Trigonal Eu2OTe from first principles

The starting structure is that of EuO (Fm-3m), with half of the O replaced by Te in one ordered arrangement.

VASP relaxed the cell in PBE, with PBE PAW potentials (O, Te, Eu), a 520 eV cutoff, Gaussian smearing of 0.1 eV. A copy was also relaxed with the machine-learned potential MACE-MPA-0.

Computing times, on virtual CPUs of a shared server
Method | k-points | One run
PBE (VASP) | 10×10×10 | 3 min on 8 CPUs
MACE-MPA-0 | n/a | under 1 s on 1 CPU
One run is the wall time to compute the 4-atom cell from scratch, at fixed geometry with those k-points, plus any analysis of its bands, orbitals and charges, which differs between methods.

The density of states is a broadened average over interpolated bands, and can be 20% or more from the value at the Fermi level itself. The orbitals' densities at the program's own Fermi level add up to more than the PBE density of states. Two such values in three are over 10% too low, and some by half. PBE: Without U the 4f levels lie too near the Fermi level. The Fermi velocity is from interpolated bands, which at times puts it 10 to 20% too low. The spins were started parallel, and another order may lie lower. The k-mesh alone can make changes of about 3% in the density of states, so its trend here is hardly resolved.

Property | PBE | MACE-MPA-0
Formation energy (eV/atom) | −2.023 | −2.066
Spin moment per atom (μB) | 3.50 | n/a
Volume per atom (Å³) | 24.08 | 24.00
Bulk modulus (GPa) | n/a | 57
Density of states at E_F (states/eV per atom) | 0.58 | n/a
Mean Fermi velocity (10⁵ m/s) | 1.5 | n/a

It has no band gap in PBE, and the states at the Fermi level are mainly Eu f.

At 0 K, MACE-MPA-0 finds no imaginary vibration in a supercell of 16 atoms.

{"space_group": "R-3m (No. 166, hexagonal axes)", "abc_angstrom": [4.004, 4.004, 20.81], "angles": [90, 90, 120], "sites": [["O", "3a", 0, 0, 0], ["Te", "3b", 0, 0, 0.5], ["Eu", "6c", 0, 0, 0.2697]]}